Relaxed structures: Li2IrReO6

In Li2IrReO6, one Re atom in 4 was replaced by Nb, Mo or Ta. All runs used one cell of 40 atoms, in which the atoms and the lattice relaxed.

Nb substituting for Re in Li2IrReO6 (R3), 1 in 4, relaxed in PBEsol (VASP):
{"group": "R3", "cell": {"a": 10.138, "c": 13.39}, "sites": [["Ir", "3a", 0, 0, 0.4994], ["Ir", "9b", 0.0025, 0.5013, 0.5005], ["Li", "3a", 0, 0, 0.284], ["Li", "3a", 0, 0, 0.7949], ["Li", "9b", 0.0001, 0.5005, 0.7807], ["Li", "9b", 0.1682, 0.3367, 0.6204], ["Nb", "3a", 0, 0, 0.0043], ["O", "9b", 0.0035, 0.1895, 0.2503], ["O", "9b", 0.0045, 0.6886, 0.2503], ["O", "9b", 0.0144, 0.1616, 0.9127], ["O", "9b", 0.0196, 0.3523, 0.4118], ["O", "9b", 0.0216, 0.8523, 0.4117], ["O", "9b", 0.1488, 0.6688, 0.4121], ["O", "9b", 0.1719, 0.0224, 0.5829], ["O", "9b", 0.172, 0.1519, 0.0803], ["Re", "9b", 0.1672, 0.3347, 0.3329]]}

Mo substituting for Re in Li2IrReO6 (R3), 1 in 4, relaxed in PBEsol (VASP):
{"group": "R3", "cell": {"a": 10.121, "c": 13.341}, "sites": [["Ir", "3a", 0, 0, 0.4996], ["Ir", "9b", 0.0009, 0.5006, 0.5], ["Li", "3a", 0, 0, 0.2851], ["Li", "3a", 0, 0, 0.7914], ["Li", "9b", 0.0015, 0.5014, 0.7815], ["Li", "9b", 0.1682, 0.337, 0.62], ["Mo", "3a", 0, 0, 0.0013], ["O", "9b", 0.0044, 0.1886, 0.2503], ["O", "9b", 0.0056, 0.6883, 0.2496], ["O", "9b", 0.0168, 0.1612, 0.9155], ["O", "9b", 0.0195, 0.3511, 0.4124], ["O", "9b", 0.0201, 0.8511, 0.4119], ["O", "9b", 0.149, 0.6686, 0.412], ["O", "9b", 0.1668, 0.1471, 0.079], ["O", "9b", 0.1718, 0.0209, 0.5832], ["Re", "9b", 0.1669, 0.3342, 0.3329]]}

Ta substituting for Re in Li2IrReO6 (R3), 1 in 4, relaxed in PBEsol (VASP):
{"group": "R3", "cell": {"a": 10.141, "c": 13.392}, "sites": [["Ir", "3a", 0, 0, 0.4994], ["Ir", "9b", 0.0025, 0.5013, 0.5005], ["Li", "3a", 0, 0, 0.284], ["Li", "3a", 0, 0, 0.7937], ["Li", "9b", 0.1666, 0.8328, 0.1144], ["Li", "9b", 0.1678, 0.3357, 0.6202], ["O", "9b", 0.0034, 0.1896, 0.2504], ["O", "9b", 0.0044, 0.6887, 0.2503], ["O", "9b", 0.0135, 0.1613, 0.9127], ["O", "9b", 0.0198, 0.3525, 0.4119], ["O", "9b", 0.0217, 0.8524, 0.4118], ["O", "9b", 0.1486, 0.6686, 0.412], ["O", "9b", 0.1719, 0.1527, 0.0804], ["O", "9b", 0.172, 0.0226, 0.5829], ["Re", "9b", 0.1672, 0.3346, 0.3329], ["Ta", "3a", 0, 0, 0.0039]]}
